Relaxed structures: Mg6Zn2BN

In Mg6Zn2BN, every B atom was replaced by C, Al, P or Ga. Each began in the structure of Mg6Zn2BN, and the atoms and the lattice relaxed within its symmetry.

Mg6Zn2PN (P4/mmm), held on the lattice of Mg6Zn2BN, relaxed in PBE:
{"group": "P4/mmm", "cell": {"a": 4.447, "c": 8.818}, "sites": [["Mg", "2e", 0, 0.5, 0.5], ["Mg", "2f", 0, 0.5, 0], ["Mg", "2h", 0.5, 0.5, 0.2739], ["N", "1d", 0.5, 0.5, 0.5], ["P", "1c", 0.5, 0.5, 0], ["Zn", "2g", 0, 0, 0.2552]]}
